Relaxed structures: HfZrSe4

In a sheet of HfZrSe4, every Hf atom was replaced by Ti, Sn or Pt. Each began in the structure of HfZrSe4, and the atoms and the in-plane lattice relaxed within its symmetry.

A sheet of TiZrSe4, held on the lattice of HfZrSe4, relaxed in PBEsol (GPAW):
6
Lattice="6.4429 0 0 0 3.7288 0 0 0 16.1891" pbc="T T F"
Se 2.069 0 6.559
Se 5.448 1.864 6.606
Ti 0 0 8.095
Zr 3.221 1.864 8.095
Se 4.374 0 9.63
Se 0.995 1.864 9.583
